Relaxed structures: SiC

One point defect at a time was put into SiC: C vacancy; C interstitial. The perfect cell has 36 atoms. Its lattice was held, and the atoms relaxed.

A neutral C vacancy in SiC (P63mc), 36-atom cell, relaxed in PBEsol (VASP):
{"group": "R3m", "cell": {"a": 9.233, "c": 15.152}, "sites": [["C", "3a", 0, 0, 0.5147], ["C", "3a", 0, 0, 0.8466], ["C", "9b", 0.2217, 0.1108, 0.3478], ["C", "9b", 0.2217, 0.4434, 0.6799], ["C", "9b", 0.222, 0.4441, 0.3475], ["C", "18c", 0.0005, 0.3314, 0.1805], ["Si", "3a", 0, 0, 0.0557], ["Si", "3a", 0, 0, 0.3897], ["Si", "3a", 0, 0, 0.7216], ["Si", "9b", 0.2178, 0.1089, 0.2224], ["Si", "9b", 0.2211, 0.1106, 0.8888], ["Si", "9b", 0.222, 0.444, 0.2224], ["Si", "18c", 0.0006, 0.3337, 0.722]]}

A neutral C interstitial in SiC (P63mc), 36-atom cell, spin-polarized, relaxed in PBEsol (VASP):
37
Lattice="0 5.3305 5.0505 -4.6163 2.6652 -5.0505 -4.6163 -2.6652 5.0505" pbc="T T T"
Si -3.171 1.771 -2.751
Si -6.161 1.792 -2.499
Si -4.567 4.467 -2.474
C -3.514 1.573 -1.028
C -6.218 1.811 -0.616
C -4.578 4.459 -0.6
C -2.65 2.072 -0.102
Si -4.787 0.838 0.007
Si -7.7 0.935 -0.006
Si -6.149 3.587 0.006
Si -4.66 6.242 -0.044
Si -1.33 0.905 0.164
Si -3 3.798 0.164
C -4.713 6.211 1.793
C -7.681 0.929 1.878
C -4.605 0.943 1.888
C -6.165 3.584 1.903
C -1.466 0.899 2.021
C -3.074 3.683 2.021
Si -4.625 -0.832 2.532
Si -6.152 1.813 2.532
Si -3.047 1.843 2.494
Si -7.702 4.486 2.523
Si -4.648 4.501 2.552
Si -1.534 4.544 2.577
C -4.559 -0.822 4.423
C -3.055 1.838 4.42
C -6.11 1.865 4.423
C -4.66 4.442 4.434
C -7.714 4.479 4.428
C -1.547 4.539 4.451
Si -6.16 3.597 5.045
Si -4.591 0.951 5.069
Si -3.087 3.614 5.057
C -6.155 3.616 6.928
C -4.633 0.927 6.977
C -3.098 3.602 6.953
